Crystal record: Ag2MnF5 (C2/c)

The starting structure is that of Li2FeF5 (C2/c), with Fe replaced by Mn, and Li replaced by Ag.

VASP relaxed the atoms and the lattice in PBE+U, with PBE PAW potentials (F, Mn_pv, Ag), a 520 eV cutoff, Gaussian smearing of 0.05 eV, U = 3.9 eV on Mn d and 5×5×3 k-points along the computed cell's own vectors. r2SCAN was run once at that geometry, with no U, from the same starting spins. The spins are collinear and spin–orbit coupling is left out, so no moment has an orbital part. An atom's moment is the part within a sphere round it, so the atoms' moments needn't add up to the cell's. In a test, such moments on V to Ni lay typically 0.2 to 0.4 μB from measured ordered moments. In a test, a search of spin orders like the one below ended with antiparallel spins for three in four known antiferromagnets, and with parallel ones for seven in eight ferromagnets.

Computing times, on virtual CPUs of a shared Intel Xeon server
Method | k-points | Work | Runs | Total CPU time
PBE+U (VASP) | 5×5×3 | 1 cell of 16 atoms, relaxed | 5 | 2.6 h
r2SCAN (VASP) | 5×5×3 | 1 cell of 16 atoms, fixed geometry | 1 | 2.2 h
A total includes any relaxation, mostly from another method's geometry, and further runs for band edges, spin states, other properties or references, whose cells and meshes can differ.

The PBE+U formation energy is against the pure elements, each relaxed by the same method but with no U on Mn. It includes the fitted corrections of Wang et al. (2021) that the Materials Project uses: −0.462 eV for each F and −1.668 eV for each Mn. In a test on known compounds, such values lay typically 0.05 eV per atom from measured enthalpies, and over 0.18 in one case of ten. It doesn't show whether the crystal is stable against other compounds.

The crystal is monoclinic (C2/c). Its 16-atom cell in extended XYZ format, in Å:
16
Lattice="5.5763 -2.812 -0.0275 5.5763 2.812 -0.0275 -3.0061 0 7.5943" pbc="T T T"
F 1.308 1.412 7.405
F 2.811 -1.412 3.608
F 2.808 1.61 2.978
F 6.842 1.61 0.764
F 1.305 -1.61 6.775
F 5.339 -1.61 4.561
F 5.336 1.412 3.932
F 4.825 -2.188 1.871
F 6.839 -1.412 0.134
F 3.322 2.188 5.668
Mn -1.503 0 3.797
Mn 0 0 0
Ag 3.414 -0.147 1.382
Ag 1.911 0.147 5.179
Ag 6.236 -0.147 2.36
Ag 4.733 0.147 6.157

Spin moments in μB, in the same order of atoms:
PBE+U: 0.01 −0.01 −0.01 0.01 0.01 −0.01 −0.01 0.00 0.01 0.00 3.88 −3.88 0.00 0.00 0.00 0.00
r2SCAN: 0.00 0.00 0.00 0.00 0.00 0.00 0.00 0.00 0.00 0.00 3.77 −3.77 0.00 0.00 0.00 0.00

Net spin moment of the 16-atom cell: PBE+U gives 0.00 μB, r2SCAN gives 0.00 μB
Formation energy: PBE+U gives −2.035 eV/atom
Volume: PBE+U gives 14.86 Å³ per atom

In PBE+U the state given has antiparallel spins that cancel, and a gap at the computed k-points. Its spins started with sizes of 5 μB on Mn. The crystal was first relaxed from a start with parallel spins, and one other pattern of signs was then tried at that geometry. That lay 17 meV per atom of Mn below the first state, so it was relaxed in its turn and is the one given. The first had parallel spins, with a net moment of 8.00 μB for this cell. An order that wasn't tried may lie lower. The relaxation kept the symmetry of the atoms and their starting spins. Any distortions of under 0.02 Å were then averaged out.